Relaxed structures: Cs2NiCl5

One point defect at a time was put into Cs2NiCl5: Cl vacancy (site 1 of 2); Cl vacancy (site 2 of 2); Cs vacancy. The perfect cell has 32 atoms. Its lattice was held, and the atoms relaxed.

A neutral Cl vacancy (site 1 of 2) in Cs2NiCl5 (I4mm), 32-atom cell, spin-polarized, relaxed in r2SCAN:
{"group": "I4mm", "cell": {"a": 10.328, "c": 19.928}, "sites": [["Cl", "2a", 0, 0, 0.4983], ["Cl", "4b", 0, 0.5, 0.2474], ["Cl", "8d", 0, 0.2113, 0.1188], ["Cl", "8d", 0, 0.2129, 0.6286], ["Cl", "8d", 0, 0.2849, 0.8785], ["Cl", "8d", 0, 0.2859, 0.3767], ["Cs", "8c", 0.2435, 0.2435, 0.5006], ["Cs", "8c", 0.2456, 0.2456, 0.249], ["Ni", "2a", 0, 0, 0.1178], ["Ni", "2a", 0, 0, 0.6144], ["Ni", "4b", 0, 0.5, 0.3629]]}

A neutral Cl vacancy (site 1 of 2) in Cs2NiCl5 (I4mm), 32-atom cell, spin-polarized, relaxed in PBEsol:
{"group": "I4mm", "cell": {"a": 10.196, "c": 19.457}, "sites": [["Cl", "2a", 0, 0, 0.496], ["Cl", "4b", 0, 0.5, 0.2463], ["Cl", "8d", 0, 0.2118, 0.1192], ["Cl", "8d", 0, 0.2134, 0.6283], ["Cl", "8d", 0, 0.2861, 0.878], ["Cl", "8d", 0, 0.2867, 0.3771], ["Cs", "8c", 0.2436, 0.2436, 0.5013], ["Cs", "8c", 0.2455, 0.2455, 0.2484], ["Ni", "2a", 0, 0, 0.1186], ["Ni", "2a", 0, 0, 0.6146], ["Ni", "4b", 0, 0.5, 0.3642]]}

A neutral Cl vacancy (site 1 of 2) in Cs2NiCl5 (I4mm), 32-atom cell, spin-polarized, relaxed in r2SCAN+rVV10:
{"group": "I4mm", "cell": {"a": 10.123, "c": 19.704}, "sites": [["Cl", "2a", 0, 0, 0.4968], ["Cl", "4b", 0, 0.5, 0.246], ["Cl", "8d", 0, 0.2152, 0.1199], ["Cl", "8d", 0, 0.217, 0.6283], ["Cl", "8d", 0, 0.2805, 0.878], ["Cl", "8d", 0, 0.2819, 0.3767], ["Cs", "8c", 0.2447, 0.2447, 0.5007], ["Cs", "8c", 0.2458, 0.2458, 0.2494], ["Ni", "2a", 0, 0, 0.1188], ["Ni", "2a", 0, 0, 0.614], ["Ni", "4b", 0, 0.5, 0.3628]]}

A neutral Cl vacancy (site 2 of 2) in Cs2NiCl5 (I4mm), 32-atom cell, spin-polarized, relaxed in r2SCAN:
31
Lattice="7.3027 -7.3027 0 -7.3027 -7.3027 0 0 -7.3027 -9.9638" pbc="T T T"
Cs -3.689 -14.645 -9.924
Cs 0.039 -10.916 -9.924
Cl 0.003 -7.306 -9.894
Cl -0.04 -14.565 -9.762
Cl 2.094 -16.7 -7.582
Cl -2.107 -16.694 -7.493
Cl -5.212 -12.506 -7.543
Cl -2.099 -12.506 -7.507
Cl 2.089 -12.498 -7.493
Cl 5.205 -12.507 -7.533
Cl -2.099 -9.393 -7.543
Cl 2.092 -9.394 -7.438
Ni -3.655 -10.95 -7.256
Ni 3.654 -10.957 -7.196
Cs 0.032 -18.187 -5.081
Cs 3.582 -14.638 -5.081
Cl -3.673 -10.933 -4.951
Cl 3.716 -11.018 -4.892
Cs -0.016 -10.875 -4.915
Cs 3.572 -7.287 -4.915
Cl -1.654 -8.606 -2.604
Cl 1.303 -5.649 -2.604
Cl -1.536 -13.069 -2.548
Cl 1.576 -13.072 -2.526
Cl -5.729 -8.876 -2.52
Cl 5.769 -8.879 -2.526
Cl 1.796 -9.099 -2.367
Ni 0.02 -14.626 -2.24
Ni 0.224 -7.526 -2.009
Cs -0.044 -10.95 -0.045
Cs 3.647 -7.259 -0.045

A neutral Cl vacancy (site 2 of 2) in Cs2NiCl5 (I4mm), 32-atom cell, spin-polarized, relaxed in PBEsol:
31
Lattice="7.2094 -7.2094 0 -7.2094 -7.2094 0 0 -7.2094 -9.7283" pbc="T T T"
Cs -3.663 -14.457 -9.687
Cs 0.038 -10.755 -9.687
Cl 0.002 -7.211 -9.631
Cl -0.041 -14.378 -9.519
Cl 2.06 -16.479 -7.404
Cl -5.153 -12.347 -7.359
Cl -2.072 -9.266 -7.359
Cl -2.075 -16.478 -7.328
Cl 5.143 -12.352 -7.345
Cl -2.072 -12.347 -7.342
Cl 2.059 -12.344 -7.328
Cl 2.062 -9.271 -7.261
Ni -3.612 -10.807 -7.099
Ni 3.607 -10.817 -7.041
Cs 0.03 -17.951 -4.964
Cs 3.532 -14.449 -4.964
Cl 3.667 -10.876 -4.752
Cl -3.626 -10.793 -4.805
Cs -0.022 -10.757 -4.821
Cs 3.547 -7.187 -4.821
Cl -1.52 -12.898 -2.485
Cl 1.56 -12.9 -2.469
Cl -5.651 -8.767 -2.461
Cl 5.69 -8.769 -2.469
Cl -1.617 -8.502 -2.533
Cl 1.292 -5.592 -2.533
Cl 1.761 -8.97 -2.334
Ni 0.02 -14.439 -2.201
Ni 0.222 -7.431 -1.955
Cs -0.039 -10.829 -0.039
Cs 3.62 -7.17 -0.039

A neutral Cl vacancy (site 2 of 2) in Cs2NiCl5 (I4mm), 32-atom cell, spin-polarized, relaxed in r2SCAN+rVV10:
31
Lattice="7.1583 -7.1583 0 -7.1583 -7.1583 0 0 -7.1583 -9.8518" pbc="T T T"
Cs -3.608 -14.334 -9.831
Cs 0.018 -10.709 -9.831
Cl -0.002 -7.157 -9.765
Cl -0.037 -14.28 -9.629
Cl 2.021 -16.338 -7.497
Cl -5.143 -12.285 -7.457
Cl -2.032 -9.174 -7.457
Cl -2.042 -16.329 -7.412
Cl -2.031 -12.286 -7.411
Cl 2.012 -12.275 -7.412
Cl 5.128 -12.286 -7.441
Cl 2.017 -9.175 -7.381
Ni -3.587 -10.73 -7.169
Ni 3.576 -10.735 -7.12
Cs 0.023 -17.833 -5.019
Cs 3.517 -14.34 -5.019
Cl -3.601 -10.715 -4.869
Cs -0.01 -10.657 -4.877
Cs 3.499 -7.148 -4.877
Cl 3.631 -10.789 -4.82
Cl -1.633 -8.484 -2.565
Cl 1.326 -5.526 -2.565
Cl -1.537 -12.78 -2.533
Cl 1.571 -12.78 -2.501
Cl -5.588 -8.729 -2.492
Cl 5.622 -8.73 -2.501
Cl 1.805 -8.963 -2.336
Ni 0.018 -14.335 -2.219
Ni 0.235 -7.393 -1.984
Cs -0.062 -10.735 -0.049
Cs 3.577 -7.097 -0.049

A neutral Cs vacancy in Cs2NiCl5 (I4mm), 32-atom cell, spin-polarized, relaxed in r2SCAN:
{"group": "Fmm2", "cell": {"a": 14.605, "b": 14.605, "c": 19.928}, "sites": [["Cl", "8c", 0, 0.2426, 0.7508], ["Cl", "8d", 0.2474, 0, 0.4957], ["Cl", "16e", 0.1056, 0.15, 0.3773], ["Cl", "16e", 0.1066, 0.1383, 0.8775], ["Cl", "16e", 0.1405, 0.1067, 0.6242], ["Cl", "16e", 0.1471, 0.1061, 0.1243], ["Cs", "4a", 0, 0, 0.0064], ["Cs", "4a", 0, 0, 0.4941], ["Cs", "4a", 0, 0, 0.7494], ["Cs", "8b", 0.25, 0.25, 0.0005], ["Cs", "8b", 0.25, 0.25, 0.2496], ["Ni", "8c", 0, 0.2446, 0.8633], ["Ni", "8d", 0.2474, 0, 0.6103]]}

A neutral Cs vacancy in Cs2NiCl5 (I4mm), 32-atom cell, spin-polarized, relaxed in PBEsol:
{"group": "Fmm2", "cell": {"a": 14.419, "b": 14.419, "c": 19.457}, "sites": [["Cl", "8c", 0, 0.2415, 0.7498], ["Cl", "8d", 0.2472, 0, 0.4949], ["Cl", "16e", 0.1059, 0.15, 0.3774], ["Cl", "16e", 0.107, 0.1376, 0.8779], ["Cl", "16e", 0.1397, 0.1069, 0.6241], ["Cl", "16e", 0.1474, 0.1063, 0.1242], ["Cs", "4a", 0, 0, 0.0069], ["Cs", "4a", 0, 0, 0.4937], ["Cs", "4a", 0, 0, 0.7498], ["Cs", "8b", 0.25, 0.25, 0.0005], ["Cs", "8b", 0.25, 0.25, 0.2499], ["Ni", "8c", 0, 0.244, 0.864], ["Ni", "8d", 0.2467, 0, 0.6106]]}

A neutral Cs vacancy in Cs2NiCl5 (I4mm), 32-atom cell, spin-polarized, relaxed in r2SCAN+rVV10:
{"group": "Fmm2", "cell": {"a": 14.317, "b": 14.317, "c": 19.704}, "sites": [["Cl", "8c", 0, 0.2461, 0.7488], ["Cl", "8d", 0.2488, 0, 0.4952], ["Cl", "16e", 0.1075, 0.145, 0.3766], ["Cl", "16e", 0.1085, 0.1388, 0.8769], ["Cl", "16e", 0.14, 0.1087, 0.6251], ["Cl", "16e", 0.1431, 0.1079, 0.1255], ["Cs", "4a", 0, 0, 0.0048], ["Cs", "4a", 0, 0, 0.4964], ["Cs", "4a", 0, 0, 0.7499], ["Cs", "8b", 0.25, 0.25, 0.0007], ["Cs", "8b", 0.25, 0.25, 0.25], ["Ni", "8c", 0, 0.2475, 0.8625], ["Ni", "8d", 0.2491, 0, 0.6112]]}
